Relaxed structures: Sc4GeSe3

One point defect at a time was put into Sc4GeSe3: Ge vacancy; Se vacancy (site 2 of 2); Sc interstitial. The perfect cell has 32 atoms. Its lattice was held, and the atoms relaxed.

Sc4GeSe3 (I4/mmm), relaxed in r2SCAN:
{"group": "I4/mmm", "cell": {"a": 5.463, "c": 11.012}, "sites": [["Ge", "2a", 0, 0, 0], ["Sc", "4c", 0, 0.5, 0], ["Sc", "4e", 0, 0, 0.24], ["Se", "2b", 0, 0, 0.5], ["Se", "4d", 0, 0.5, 0.25]]}

Sc4GeSe3 (I4/mmm), relaxed in PBEsol:
{"group": "I4/mmm", "cell": {"a": 5.401, "c": 10.857}, "sites": [["Ge", "2a", 0, 0, 0], ["Sc", "4c", 0, 0.5, 0], ["Sc", "4e", 0, 0, 0.2428], ["Se", "2b", 0, 0, 0.5], ["Se", "4d", 0, 0.5, 0.25]]}

Sc4GeSe3 (I4/mmm), relaxed in r2SCAN+D3(BJ):
{"group": "I4/mmm", "cell": {"a": 5.431, "c": 10.934}, "sites": [["Ge", "2a", 0, 0, 0], ["Sc", "4c", 0, 0.5, 0], ["Sc", "4e", 0, 0, 0.2408], ["Se", "2b", 0, 0, 0.5], ["Se", "4d", 0, 0.5, 0.25]]}

A neutral Ge vacancy in Sc4GeSe3 (I4/mmm), 32-atom cell, relaxed in r2SCAN:
{"group": "I4/mmm", "cell": {"a": 7.726, "c": 22.024}, "sites": [["Ge", "2b", 0, 0, 0.5], ["Ge", "4d", 0, 0.5, 0.25], ["Sc", "4e", 0, 0, 0.1274], ["Sc", "4e", 0, 0, 0.378], ["Sc", "8f", 0.25, 0.25, 0.25], ["Sc", "8g", 0, 0.5, 0.1297], ["Sc", "8h", 0.2419, 0.2419, 0.5], ["Se", "4c", 0, 0.5, 0], ["Se", "4e", 0, 0, 0.2507], ["Se", "16m", 0.2482, 0.2482, 0.1238]]}

A neutral Ge vacancy in Sc4GeSe3 (I4/mmm), 32-atom cell, relaxed in PBEsol:
{"group": "I4/mmm", "cell": {"a": 7.638, "c": 21.714}, "sites": [["Ge", "2b", 0, 0, 0.5], ["Ge", "4d", 0, 0.5, 0.25], ["Sc", "4e", 0, 0, 0.1284], ["Sc", "4e", 0, 0, 0.3768], ["Sc", "8f", 0.25, 0.25, 0.25], ["Sc", "8g", 0, 0.5, 0.1282], ["Sc", "8h", 0.2431, 0.2431, 0.5], ["Se", "4c", 0, 0.5, 0], ["Se", "4e", 0, 0, 0.2509], ["Se", "16m", 0.2484, 0.2484, 0.1239]]}

A neutral Ge vacancy in Sc4GeSe3 (I4/mmm), 32-atom cell, relaxed in r2SCAN+D3(BJ):
{"group": "I4/mmm", "cell": {"a": 7.68, "c": 21.868}, "sites": [["Ge", "2b", 0, 0, 0.5], ["Ge", "4d", 0, 0.5, 0.25], ["Sc", "4e", 0, 0, 0.1262], ["Sc", "4e", 0, 0, 0.3777], ["Sc", "8f", 0.25, 0.25, 0.25], ["Sc", "8g", 0, 0.5, 0.1293], ["Sc", "8h", 0.2429, 0.2429, 0.5], ["Se", "4c", 0, 0.5, 0], ["Se", "4e", 0, 0, 0.2503], ["Se", "16m", 0.2483, 0.2483, 0.1239]]}

A neutral Se vacancy (site 2 of 2) in Sc4GeSe3 (I4/mmm), 32-atom cell, relaxed in r2SCAN:
{"group": "I-42m", "cell": {"a": 7.726, "c": 22.024}, "sites": [["Ge", "8i", 0.249, 0.249, 0.624], ["Sc", "4e", 0, 0, 0.1258], ["Sc", "4e", 0, 0, 0.3756], ["Sc", "8h", 0, 0.5, 0.1238], ["Sc", "8i", 0.2482, 0.2482, 0.003], ["Sc", "8i", 0.2498, 0.2498, 0.2449], ["Se", "2a", 0, 0, 0], ["Se", "4c", 0, 0.5, 0], ["Se", "4d", 0, 0.5, 0.25], ["Se", "4e", 0, 0, 0.2511], ["Se", "8i", 0.2494, 0.2494, 0.3748]]}

A neutral Se vacancy (site 2 of 2) in Sc4GeSe3 (I4/mmm), 32-atom cell, relaxed in PBEsol:
{"group": "I-42m", "cell": {"a": 7.638, "c": 21.714}, "sites": [["Ge", "8i", 0.2492, 0.2492, 0.6242], ["Sc", "4e", 0, 0, 0.1262], ["Sc", "4e", 0, 0, 0.3752], ["Sc", "8h", 0, 0.5, 0.124], ["Sc", "8i", 0.2474, 0.2474, 0.0021], ["Sc", "8i", 0.2499, 0.2499, 0.2466], ["Se", "2a", 0, 0, 0], ["Se", "4c", 0, 0.5, 0], ["Se", "4d", 0, 0.5, 0.25], ["Se", "4e", 0, 0, 0.2513], ["Se", "8i", 0.2494, 0.2494, 0.3748]]}

A neutral Se vacancy (site 2 of 2) in Sc4GeSe3 (I4/mmm), 32-atom cell, relaxed in r2SCAN+D3(BJ):
{"group": "I-42m", "cell": {"a": 7.68, "c": 21.868}, "sites": [["Ge", "8i", 0.2491, 0.2491, 0.624], ["Sc", "4e", 0, 0, 0.1258], ["Sc", "4e", 0, 0, 0.3763], ["Sc", "8h", 0, 0.5, 0.1239], ["Sc", "8i", 0.249, 0.249, 0.0027], ["Sc", "8i", 0.2498, 0.2498, 0.2453], ["Se", "2a", 0, 0, 0], ["Se", "4c", 0, 0.5, 0], ["Se", "4d", 0, 0.5, 0.25], ["Se", "4e", 0, 0, 0.2513], ["Se", "8i", 0.2495, 0.2495, 0.3747]]}

A neutral Sc interstitial in Sc4GeSe3 (I4/mmm), 32-atom cell, relaxed in r2SCAN:
{"group": "C2/m", "cell": {"a": 10.927, "b": 10.927, "c": 12.293, "beta": 116.39}, "sites": [["Ge", "2a", 0, 0, 0], ["Ge", "2b", 0, 0.5, 0], ["Ge", "4h", 0, 0.2348, 0.5], ["Sc", "2d", 0, 0.5, 0.5], ["Sc", "4f", 0.25, 0.25, 0.5], ["Sc", "4g", 0, 0.25, 0], ["Sc", "4i", 0.0055, 0, 0.4144], ["Sc", "4i", 0.1245, 0.5, 0.2408], ["Sc", "4i", 0.1302, 0, 0.2393], ["Sc", "4i", 0.2365, 0.5, 0.9752], ["Sc", "8j", 0.1184, 0.2526, 0.746], ["Se", "4e", 0.25, 0.25, 0], ["Se", "4i", 0.1132, 0.5, 0.7393], ["Se", "4i", 0.1468, 0, 0.7966], ["Se", "4i", 0.2356, 0.5, 0.5001], ["Se", "8j", 0.1298, 0.2509, 0.2489]]}

A neutral Sc interstitial in Sc4GeSe3 (I4/mmm), 32-atom cell, relaxed in PBEsol:
{"group": "C2/m", "cell": {"a": 10.802, "b": 10.802, "c": 12.126, "beta": 116.45}, "sites": [["Ge", "2a", 0, 0, 0], ["Ge", "2b", 0, 0.5, 0], ["Ge", "4h", 0, 0.2352, 0.5], ["Sc", "2d", 0, 0.5, 0.5], ["Sc", "4f", 0.25, 0.25, 0.5], ["Sc", "4g", 0, 0.25, 0], ["Sc", "4i", 0.0027, 0, 0.4122], ["Sc", "4i", 0.1271, 0.5, 0.2438], ["Sc", "4i", 0.1341, 0, 0.2421], ["Sc", "4i", 0.2342, 0.5, 0.9715], ["Sc", "8j", 0.1193, 0.2532, 0.7486], ["Se", "4e", 0.25, 0.25, 0], ["Se", "4i", 0.1102, 0.5, 0.7371], ["Se", "4i", 0.1465, 0, 0.8004], ["Se", "4i", 0.2374, 0.5, 0.5008], ["Se", "8j", 0.1303, 0.2508, 0.2491]]}

A neutral Sc interstitial in Sc4GeSe3 (I4/mmm), 32-atom cell, relaxed in r2SCAN+D3(BJ):
{"group": "C2/m", "cell": {"a": 10.861, "b": 10.861, "c": 12.208, "beta": 116.41}, "sites": [["Ge", "2a", 0, 0, 0], ["Ge", "2b", 0, 0.5, 0], ["Ge", "4h", 0, 0.2352, 0.5], ["Sc", "2d", 0, 0.5, 0.5], ["Sc", "4f", 0.25, 0.25, 0.5], ["Sc", "4g", 0, 0.25, 0], ["Sc", "4i", 0.0044, 0, 0.414], ["Sc", "4i", 0.1248, 0.5, 0.2416], ["Sc", "4i", 0.1304, 0, 0.2402], ["Sc", "4i", 0.2361, 0.5, 0.9743], ["Sc", "8j", 0.1187, 0.2526, 0.7466], ["Se", "4e", 0.25, 0.25, 0], ["Se", "4i", 0.113, 0.5, 0.7387], ["Se", "4i", 0.1474, 0, 0.7975], ["Se", "4i", 0.2361, 0.5, 0.4999], ["Se", "8j", 0.1298, 0.2509, 0.249]]}
